Crystal record: Ta3Cr3Ga5 (P63/mmc)

The starting structure is that of Ta6Ga5 (P63/mmc), with the Ta on one of its sites replaced by Cr.

Method
VASP relaxed the atoms and the lattice in PBE, with PBE PAW potentials (Cr_pv, Ga_d, Ta_pv), a 520 eV cutoff, Gaussian smearing of 0.1 eV and 4×4×5 k-points along the computed cell's own vectors. The spins are collinear and spin–orbit coupling is left out, so no moment has an orbital part. An atom's moment is the part within a sphere round it, so the atoms' moments needn't add up to the cell's. In a test, such moments on V to Ni lay typically 0.2 to 0.4 μB from measured ordered moments. In a test, a search of spin orders like the one below ended with antiparallel spins for three in four known antiferromagnets, and with parallel ones for seven in eight ferromagnets.

Computing times, on virtual CPUs of a shared Intel Xeon server
Method | k-points | Work | Runs | Total CPU time
PBE (VASP) | 4×4×5 | 1 cell of 22 atoms, relaxed | 4 | 15 h
A total includes any relaxation, mostly from another method's geometry, and further runs for band edges, spin states, other properties or references, whose cells and meshes can differ.

The PBE formation energy is against the pure elements, each relaxed by the same method, and has no fitted corrections. In a test on known compounds, such values lay typically 0.05 eV per atom from measured enthalpies, and over 0.18 in one case of ten.

Results
Property | Method and value
Net spin moment of the 22-atom cell | PBE gives 9.92 μB
Formation energy | PBE gives 0.050 eV/atom
Volume | PBE gives 16.03 Å³ per atom

In PBE the state given has parallel spins, and no gap or one of under 0.1 eV. Its spins started with sizes of 3 μB on Cr. The crystal was first relaxed from a start with parallel spins, and two other patterns of signs were then tried at that geometry. The first state is the one given. The nearest other had antiparallel spins that cancel, and lay 53 meV per atom of Cr above it. An order that wasn't tried may lie lower. The relaxation kept the symmetry of the atoms and their starting spins. Any distortions of under 0.02 Å were then averaged out.

As the formation energy is positive, the crystal is unstable against its elements in this method.

Structure
The crystal is hexagonal (P63/mmc). Its 22-atom cell in JSON:
{"lattice_angstrom": [[8.6898, 0.0, 0.0], [-4.3449, 7.5256, 0.0], [0.0, 0.0, 5.393]], "species": ["Cr", "Cr", "Cr", "Cr", "Cr", "Cr", "Ga", "Ga", "Ga", "Ga", "Ga", "Ga", "Ga", "Ga", "Ga", "Ga", "Ta", "Ta", "Ta", "Ta", "Ta", "Ta"], "fractional": [[0.8385, 0.677, 0.75], [0.323, 0.1615, 0.75], [0.8385, 0.1615, 0.75], [0.1615, 0.323, 0.25], [0.677, 0.8385, 0.25], [0.1615, 0.8385, 0.25], [0.0, 0.0, 0.0], [0.0, 0.0, 0.5], [0.6667, 0.3333, 0.75], [0.3333, 0.6667, 0.25], [0.1842, 0.3684, 0.75], [0.6316, 0.8158, 0.75], [0.1842, 0.8158, 0.75], [0.8158, 0.6316, 0.25], [0.3684, 0.1842, 0.25], [0.8158, 0.1842, 0.25], [0.5, 0.0, 0.0], [0.0, 0.5, 0.0], [0.5, 0.5, 0.0], [0.5, 0.0, 0.5], [0.0, 0.5, 0.5], [0.5, 0.5, 0.5]]}

Spin moments in μB, in the same order of atoms:
PBE: 2.02 2.02 2.02 2.02 2.02 2.02 −0.06 −0.06 −0.08 −0.08 −0.05 −0.05 −0.05 −0.05 −0.05 −0.05 −0.24 −0.24 −0.24 −0.24 −0.24 −0.24